Relaxed structures: NbMoSe4

One point defect at a time was put into NbMoSe4: Nb vacancy; Se-on-Nb antisite; Mo-on-Nb antisite. The perfect cell has 24 atoms. Its lattice was held, and the atoms relaxed.

A neutral Nb vacancy in NbMoSe4 (P-6m2), 24-atom cell, relaxed in PBE+D3(BJ) (VASP):
{"group": "P-6m2", "cell": {"a": 6.698, "c": 12.593}, "sites": [["Mo", "1d", "1/3", "2/3", 0.5], ["Mo", "3k", 0.3337, 0.1668, 0.5], ["Nb", "3j", 0.5058, 0.0117, 0], ["Se", "2g", 0, 0, 0.3694], ["Se", "2h", "1/3", "2/3", 0.1319], ["Se", "6n", 0.0004, 0.5002, 0.369], ["Se", "6n", 0.3349, 0.1675, 0.1354]]}

A neutral Se-on-Nb antisite in NbMoSe4 (P-6m2), 24-atom cell, relaxed in PBE+D3(BJ) (VASP):
{"group": "Amm2", "cell": {"a": 12.593, "b": 6.698, "c": 11.601}, "sites": [["Mo", "2b", 0.5, 0, 0.1685], ["Mo", "2b", 0.5, 0, 0.6684], ["Mo", "4e", 0.5, 0.2496, 0.9189], ["Nb", "2a", 0, 0, 0.3369], ["Nb", "4d", 0, 0.2449, 0.5791], ["Se", "2a", 0, 0, 0.8954], ["Se", "4c", 0.1338, 0, 0.1665], ["Se", "4c", 0.1357, 0, 0.6579], ["Se", "4c", 0.3692, 0, 0.835], ["Se", "4c", 0.3695, 0, 0.3353], ["Se", "8f", 0.1433, 0.2339, 0.4161], ["Se", "8f", 0.3689, 0.2498, 0.0856]]}

A neutral Mo-on-Nb antisite in NbMoSe4 (P-6m2), 24-atom cell, relaxed in PBE+D3(BJ) (VASP):
{"group": "P-6m2", "cell": {"a": 6.698, "c": 12.593}, "sites": [["Mo", "1a", 0, 0, 0], ["Mo", "1d", "1/3", "2/3", 0.5], ["Mo", "3k", 0.3332, 0.1666, 0.5], ["Nb", "3j", 0.0113, 0.5057, 0], ["Se", "2g", 0, 0, 0.369], ["Se", "2h", "1/3", "2/3", 0.14], ["Se", "6n", 0.3313, 0.1656, 0.1323], ["Se", "6n", 0.5001, 0.0001, 0.3691]]}
